Orthorhombic Sb2BiClI2 from first principles

Sb2BiClI2 was modelled from Sb2AsClI2 (Pmc21; itself made from SbSeI by substitution) by replacing As by Bi.

Method
Structure relaxed by PBE+D3(BJ) in a DFT program.

Computing times, on virtual CPUs of a shared Intel Xeon (Granite Rapids) server
Method | k-points | One run
PBE+D3(BJ) | 7×3×3 | 3 min on 1 CPU
r2SCAN+D3(BJ)-ATM | 7×3×3 | 2.7 min on 2 CPUs
One run is the wall time to compute the 12-atom cell from scratch, at fixed geometry with those k-points, plus any analysis of its bands, orbitals and charges, which differs between methods.

A machine-learned potential finds that this structure, once disturbed, distorts and gains at least 46 meV per atom. The density of states is a broadened average over interpolated bands, and can be 20% or more from the value at the Fermi level itself. The formation energy's elemental references include the I2 molecule.

Structure
The crystal is orthorhombic (Pmc21). Its primitive cell in POSCAR format:
Sb2BiClI2
1.0
4.0892 0 0
0 10.6417 0
0 0 9.3938
Cl Bi Sb I
2 2 4 4
Direct
0.5 0.7215 0.8077
0.5 0.2785 0.3077
0 0.7965 0.1809
0 0.2035 0.6809
0 0.1226 0.3777
0 0.8774 0.8777
0.5 0.4088 0.6802
0.5 0.5912 0.1802
0 0.437 0.9567
0.5 0.063 0.9967
0 0.563 0.4567
0.5 0.937 0.4967

Properties
Property | PBE+D3(BJ)
Formation energy (eV/atom) | −0.379
Volume per atom (Å³) | 34.07
Density of states within 0.4 eV of E_F (states/eV per atom) | 0.21

It has no band gap in PBE+D3(BJ), and the states at the Fermi level are mainly Sb p, Bi p and I p.